Relaxed structures: Nb2Pd9Sb

One point defect at a time was put into Nb2Pd9Sb: Pd-on-Nb antisite; Sb-on-Pd antisite (site 1 of 4); C interstitial. The perfect cell has 24 atoms. Its lattice was held, and the atoms relaxed.

A neutral Pd-on-Nb antisite in Nb2Pd9Sb (P4/mmm), 24-atom cell, relaxed in r2SCAN:
{"group": "I4mm", "cell": {"a": 5.599, "c": 24.063}, "sites": [["Nb", "2a", 0, 0, 0.171], ["Nb", "2a", 0, 0, 0.3347], ["Nb", "2a", 0, 0, 0.6664], ["Pd", "2a", 0, 0, 0.8313], ["Pd", "4b", 0, 0.5, 0.0029], ["Pd", "4b", 0, 0.5, 0.169], ["Pd", "4b", 0, 0.5, 0.3309], ["Pd", "8c", 0.2475, 0.2475, 0.2488], ["Pd", "8c", 0.2492, 0.2492, 0.4121], ["Pd", "8c", 0.2498, 0.2498, 0.5894], ["Sb", "2a", 0, 0, 0.4905], ["Sb", "2a", 0, 0, 0.9992]]}

A neutral Pd-on-Nb antisite in Nb2Pd9Sb (P4/mmm), 24-atom cell, relaxed in PBEsol:
{"group": "I4mm", "cell": {"a": 5.559, "c": 23.856}, "sites": [["Nb", "2a", 0, 0, 0.1706], ["Nb", "2a", 0, 0, 0.3342], ["Nb", "2a", 0, 0, 0.6669], ["Pd", "2a", 0, 0, 0.8315], ["Pd", "4b", 0, 0.5, 0.0026], ["Pd", "4b", 0, 0.5, 0.1687], ["Pd", "4b", 0, 0.5, 0.3313], ["Pd", "8c", 0.2478, 0.2478, 0.2489], ["Pd", "8c", 0.249, 0.249, 0.4126], ["Pd", "8c", 0.2496, 0.2496, 0.5887], ["Sb", "2a", 0, 0, 0.4921], ["Sb", "2a", 0, 0, 0.9989]]}

A neutral Sb-on-Pd antisite (site 1 of 4) in Nb2Pd9Sb (P4/mmm), 24-atom cell, relaxed in r2SCAN:
{"group": "I4/mmm", "cell": {"a": 5.599, "c": 24.063}, "sites": [["Nb", "8g", 0, 0.5, 0.1668], ["Pd", "2b", 0, 0, 0.5], ["Pd", "4e", 0, 0, 0.1716], ["Pd", "4e", 0, 0, 0.3283], ["Pd", "8f", 0.25, 0.25, 0.25], ["Pd", "16m", 0.249, 0.249, 0.4081], ["Sb", "2a", 0, 0, 0], ["Sb", "4c", 0, 0.5, 0]]}

A neutral Sb-on-Pd antisite (site 1 of 4) in Nb2Pd9Sb (P4/mmm), 24-atom cell, relaxed in PBEsol:
{"group": "I4/mmm", "cell": {"a": 5.559, "c": 23.856}, "sites": [["Nb", "8g", 0, 0.5, 0.1667], ["Pd", "2b", 0, 0, 0.5], ["Pd", "4e", 0, 0, 0.1711], ["Pd", "4e", 0, 0, 0.3286], ["Pd", "8f", 0.25, 0.25, 0.25], ["Pd", "16m", 0.2489, 0.2489, 0.4087], ["Sb", "2a", 0, 0, 0], ["Sb", "4c", 0, 0.5, 0]]}

A neutral C interstitial in Nb2Pd9Sb (P4/mmm), 24-atom cell, relaxed in r2SCAN:
25
Lattice="-3.9592 3.9592 0 3.9592 3.9592 0 0 -3.9592 -12.0317" pbc="T T T"
Pd 0 1.9 -10.117
Pd 0 -2.059 -9.959
Pd -1.98 -0.079 -9.91
Pd 1.98 -0.079 -9.91
Nb 0 -0.161 -8.042
C 0 1.9 -8.027
Nb 0 3.962 -8.042
Pd -2.095 1.9 -7.911
Pd 2.095 1.9 -7.911
Pd -1.98 3.88 -5.955
Pd 1.98 3.88 -5.955
Pd 0 1.9 -5.869
Pd 0 5.86 -5.944
Nb 0 -0.078 -3.972
Pd -2.005 1.9 -4.043
Pd 2.005 1.9 -4.043
Nb 0 3.879 -3.972
Pd 0 1.9 -2.175
Pd -1.98 3.88 -2.152
Pd 1.98 3.88 -2.152
Pd 0 5.86 -2.116
Pd -1.912 1.9 -0.086
Pd 1.912 1.9 -0.086
Sb 0 3.903 -0.005
Sb 0 7.816 -0.005

A neutral C interstitial in Nb2Pd9Sb (P4/mmm), 24-atom cell, relaxed in PBEsol:
25
Lattice="-3.9307 3.9307 0 3.9307 3.9307 0 0 -3.9307 -11.9282" pbc="T T T"
Pd 0 1.887 -10.015
Pd 0 -2.044 -9.883
Pd -1.965 -0.079 -9.844
Pd 1.965 -0.079 -9.844
Nb 0 -0.17 -7.97
Nb 0 3.944 -7.97
Pd -2.068 1.887 -7.86
C 0 1.887 -7.944
Pd 2.068 1.887 -7.86
Pd -1.965 3.852 -5.909
Pd 1.965 3.852 -5.909
Pd 0 5.817 -5.9
Pd 0 1.887 -5.827
Pd -1.987 1.887 -4.002
Pd 1.987 1.887 -4.002
Nb 0 -0.078 -3.943
Nb 0 3.852 -3.943
Pd 0 1.887 -2.14
Pd -1.965 3.852 -2.118
Pd 1.965 3.852 -2.118
Pd 0 5.817 -2.088
Pd -1.905 1.887 -0.078
Pd 1.905 1.887 -0.078
Sb 0 3.875 -0.005
Sb 0 7.76 -0.005
